Computed properties of Sr4PSbICl (P1)

Sr4PSbICl was built from Sr4PSbI2 (P2/m) by replacing 50% of the I by Cl in an ordered pattern, then rearranging the Sb and I atoms into a pattern of space group P1.

We optimised the atoms and lattice with plane-wave r2SCAN in VASP. We then ran the hybrid HSE06 (VASP) on the result.

Computing times, on virtual CPUs of a shared Intel Xeon server
Method | k-points | One run
r2SCAN (VASP) | 3×3×2 | not given
r2SCAN (GPAW) | 3×3×2 | 66 min on 8 CPUs
CAM-B3LYP (VASP) | 2×2×1 | not given
HSE06 (VASP) | 2×2×1 | not given
One run is the wall time to compute the 24-atom cell from scratch, at fixed geometry with those k-points, plus any analysis of its bands, orbitals and charges, which differs between methods.

Spin-orbit coupling is left out of the properties listed below, though the crystal holds I and Sb. The formation energy's elemental references include the I2 molecule and orthorhombic P.

Triclinic, P1 (No. 1), with a = 9.322 Å, b = 9.353 Å, c = 10.460 Å, α = 103.3°, β = 102.9°, γ = 91.0°
P (0.994, 0.504, 0.9969), (0.335, 0.844, 0.3418), (0.674, 0.154, 0.6650)
Sr (0.427, 0.919, 0.6476), (0.755, 0.257, 0.9781), (0.106, 0.594, 0.3170), (0.908, 0.397, 0.6917), (0.240, 0.748, 0.0190), (0.570, 0.091, 0.3610), (0.228, 0.281, 0.0201), (0.540, 0.601, 0.3094), (0.909, 0.935, 0.6868), (0.451, 0.383, 0.6702), (0.766, 0.731, 0.9981), (0.106, 0.079, 0.3208)
Sb (0.994, 0.000, 0.0015), (0.338, 0.345, 0.3503), (0.495, 0.500, 0.9887)
I (0.673, 0.658, 0.6508), (0.169, 0.162, 0.6680), (0.834, 0.837, 0.3425)
Cl (0.497, 0.966, 0.9591), (0.854, 0.309, 0.3775), (0.136, 0.704, 0.6382)

Band gap (eV): r2SCAN gives 1.29, HSE06 gives 1.66
Formation energy (eV/atom): r2SCAN gives −1.722
Volume per atom (Å³): r2SCAN gives 35.94
Harmonic-mean electron mass (m_e): r2SCAN gives 0.536

In r2SCAN the gap is indirect; the conduction edge is mainly Sr d. CAM-B3LYP typically makes a semiconductor's gap 2.5 eV too wide. The hybrid CAM-B3LYP in the program VASP disagrees on the band gap, giving 4.58 eV.

At 0 K, the machine-learned potential SevenNet-l3i5+D3(BJ) finds no imaginary vibration at the zone centre. In r2SCAN another ordering, of space group P-1, lies 10 meV/atom lower.